Relaxed structures: SrMnZrN3

The outermost plane of Sr on both faces of a (110) film of SrMnZrN3 was replaced by Ca, Ba or Pb. The film has 36 atoms in its cell. They relaxed, at the in-plane lattice that an earlier step gave it.

A (110) film of SrMnZrN3, about 9 Å thick (on the ordered crystal's own axes), spin-polarized, relaxed in PBEsol:
36
Lattice="7.4978 0 0 -1.7305 7.7067 0 0 0 21.5743" pbc="T T F"
Sr 4.685 6.061 6.436
N -0.286 6.425 6.602
Mn 1.352 6.751 6.928
N 3.951 0.505 7.4
N 5.388 3.914 7.432
Zr -0.15 4.428 7.693
N 1.99 5.479 8.011
Zr 5.574 1.957 8.245
N 0.109 2.482 8.44
Mn 2.74 7.063 8.719
Sr 1.205 0.321 8.828
N 4.483 7.489 8.88
Sr 4.544 4.779 9.626
N -0.421 5.102 9.645
Mn 1.415 5.462 9.782
N 5.384 2.421 10.255
Zr -0.034 3.069 10.536
N 2.112 7.013 10.481
Zr 5.802 0.392 11.039
N 1.924 4.155 11.094
N 0.383 1.041 11.32
Mn 2.622 5.707 11.792
N 4.457 6.066 11.93
Sr -0.507 6.389 11.948
Sr 4.562 3.14 12.746
N -0.446 3.679 12.694
Mn 1.297 4.105 12.856
N 5.658 0.979 13.135
Zr 0.193 1.504 13.329
N 2.046 5.689 13.563
Zr 4.187 6.74 13.881
N -1.352 7.254 14.142
N 1.816 2.956 14.174
Mn 2.685 4.418 14.646
N 4.322 4.743 14.973
Sr -0.648 5.107 15.138

A (110) film of SrMnZrN3, about 9 Å thick (on the ordered crystal's own axes), with Ca for the outermost Sr, spin-polarized, relaxed in r2SCAN (doubtful):
36
Lattice="7.4978 0 0 -1.7305 7.7067 0 0 0 21.7019" pbc="T T F"
Ca 4.824 6.103 6.658
N -0.332 6.447 6.69
Mn 1.37 6.793 6.853
N 3.988 0.592 7.391
N 5.398 3.971 7.466
Zr -0.113 4.457 7.7
N 1.994 5.505 7.979
Zr 5.594 2 8.222
N 0.123 2.495 8.464
Mn 2.697 7.169 8.777
Sr 1.232 0.334 8.852
N 4.497 7.452 8.933
Sr 4.527 4.775 9.683
N -0.383 5.112 9.688
Mn 1.442 5.387 9.83
N 5.4 2.41 10.281
Zr -0.039 3.046 10.589
N 2.053 7.041 10.563
Zr 5.806 0.416 11.113
N 1.984 4.127 11.139
N 0.368 1.051 11.421
Mn 2.595 5.781 11.872
N 4.42 6.056 12.014
Sr -0.491 6.393 12.019
N -0.46 3.716 12.769
Sr 4.536 3.128 12.85
Mn 1.339 3.999 12.925
N 5.644 0.967 13.238
Zr 0.173 1.462 13.48
N 2.042 5.663 13.723
Zr 4.15 6.711 14.002
N -1.361 7.197 14.236
N 1.779 2.869 14.31
Mn 2.667 4.375 14.849
N 4.368 4.721 15.012
Ca -0.787 5.065 15.044

A (110) film of SrMnZrN3, about 9 Å thick (on the ordered crystal's own axes), with Ba for the outermost Sr, spin-polarized, relaxed in PBEsol:
36
Lattice="7.4978 0 0 -1.7305 7.7067 0 0 0 21.7019" pbc="T T F"
Ba 4.627 6.008 6.26
N -0.266 6.399 6.64
Mn 1.354 6.748 6.997
N 3.941 0.511 7.473
N 5.405 3.895 7.472
Zr -0.137 4.42 7.756
N 1.999 5.477 8.077
Zr 5.581 1.946 8.313
N 0.12 2.473 8.504
Mn 2.737 7.066 8.789
Sr 1.195 0.299 8.896
N 4.472 7.5 8.959
Sr 4.552 4.796 9.659
N -0.419 5.101 9.705
Mn 1.416 5.459 9.848
N 5.387 2.427 10.316
N 2.107 7.014 10.546
Zr -0.028 3.063 10.594
Zr 5.795 0.398 11.107
N 1.93 4.154 11.156
N 0.38 1.034 11.386
Mn 2.62 5.709 11.854
N 4.455 6.067 11.997
Sr -0.515 6.372 12.042
N -0.436 3.668 12.743
Sr 4.573 3.162 12.806
Mn 1.3 4.102 12.913
N 5.647 0.989 13.198
Zr 0.187 1.516 13.389
N 2.038 5.691 13.625
Zr 4.174 6.748 13.945
N 1.827 2.951 14.228
N -1.369 7.273 14.23
Mn 2.682 4.42 14.705
N 4.302 4.769 15.062
Ba -0.59 5.16 15.442

A (110) film of SrMnZrN3, about 9 Å thick (on the ordered crystal's own axes), with Ba for the outermost Sr, spin-polarized, relaxed in r2SCAN (doubtful):
36
Lattice="7.4978 0 0 -1.7305 7.7067 0 0 0 21.7019" pbc="T T F"
Ba 4.665 6.078 6.186
N -0.248 6.446 6.637
Mn 1.42 6.764 6.847
N 4.123 0.54 7.257
N 5.44 3.922 7.411
Zr -0.091 4.437 7.694
N 2.015 5.476 7.981
Zr 5.63 1.97 8.213
N 0.157 2.477 8.448
Mn 2.681 7.183 8.775
Sr 1.196 0.281 8.87
N 4.482 7.497 8.995
Sr 4.543 4.807 9.607
N -0.379 5.116 9.665
Mn 1.445 5.39 9.829
N 5.405 2.421 10.273
Zr -0.029 3.038 10.592
N 2.049 7.03 10.573
Zr 5.796 0.423 11.109
N 1.987 4.138 11.128
N 0.362 1.041 11.429
Mn 2.592 5.778 11.873
N 4.416 6.052 12.037
Sr -0.506 6.361 12.095
N -0.446 3.671 12.707
Sr 4.571 3.181 12.832
Mn 1.355 3.985 12.927
N 5.611 0.984 13.254
Zr 0.137 1.492 13.489
N 2.021 5.692 13.721
Zr 4.128 6.731 14.008
N -1.403 7.246 14.291
N 1.644 2.921 14.445
Mn 2.617 4.404 14.855
N 4.285 4.722 15.065
Ba -0.628 5.091 15.516

A (110) film of SrMnZrN3, about 9 Å thick (on the ordered crystal's own axes), with Pb for the outermost Sr, spin-polarized, relaxed in PBEsol (doubtful):
36
Lattice="7.4978 0 0 -1.7305 7.7067 0 0 0 21.7019" pbc="T T F"
Pb 5.081 5.696 6.187
N -0.251 6.274 6.561
Mn 1.422 6.703 6.917
N 5.437 3.859 7.442
N 3.912 0.515 7.573
Zr -0.065 4.375 7.75
N 2.034 5.469 8.13
Zr 5.608 1.882 8.315
N 0.158 2.434 8.489
Mn 2.756 7.062 8.805
Sr 1.189 0.238 8.872
N 4.481 7.514 9.041
Sr 4.564 4.798 9.603
N -0.403 5.102 9.677
Mn 1.413 5.466 9.876
N 5.399 2.428 10.292
Zr 0.004 3.034 10.579
N 2.073 7.025 10.562
Zr 5.763 0.428 11.123
N 1.964 4.143 11.14
N 0.368 1.034 11.41
Mn 2.624 5.702 11.826
N 4.439 6.066 12.025
Sr -0.528 6.37 12.098
N -0.445 3.654 12.66
Sr 4.578 3.223 12.829
Mn 1.281 4.106 12.897
N 5.609 1.027 13.213
Zr 0.159 1.579 13.387
N 2.003 5.699 13.572
Zr 4.102 6.793 13.952
N 1.855 2.947 14.128
N -1.4 7.31 14.26
Mn 2.615 4.465 14.785
N 4.288 4.894 15.141
Pb -1.044 5.472 15.515

A (110) film of SrMnZrN3, about 9 Å thick (on the ordered crystal's own axes), with Pb for the outermost Sr, spin-polarized, relaxed in r2SCAN (doubtful):
36
Lattice="7.4978 0 0 -1.7305 7.7067 0 0 0 21.7019" pbc="T T F"
Pb 5.076 5.677 6.072
N -0.339 6.249 6.528
Mn 1.47 6.799 6.547
N 5.466 3.868 7.37
N 3.88 0.626 7.62
Zr -0.011 4.444 7.712
N 2.048 5.484 8.105
Zr 5.642 1.942 8.238
N 0.186 2.449 8.492
Mn 2.742 7.087 8.723
Sr 1.239 0.232 8.751
N 4.463 7.502 8.962
Sr 4.553 4.793 9.573
N -0.397 5.118 9.664
Mn 1.41 5.384 9.877
N 5.427 2.428 10.255
N 2.06 7.035 10.519
Zr 0.008 3.003 10.563
Zr 5.759 0.458 11.139
N 1.977 4.133 11.183
N 0.34 1.033 11.447
Mn 2.627 5.784 11.825
N 4.434 6.05 12.038
Sr -0.516 6.375 12.129
N -0.426 3.666 12.739
Sr 4.528 3.229 12.951
Mn 1.295 4.081 12.979
N 5.581 1.012 13.21
Zr 0.126 1.52 13.464
N 1.989 5.684 13.597
Zr 4.047 6.724 13.99
N 1.887 2.836 14.082
N -1.429 7.3 14.332
Mn 2.567 4.369 15.155
N 4.376 4.92 15.174
Pb -1.039 5.492 15.63
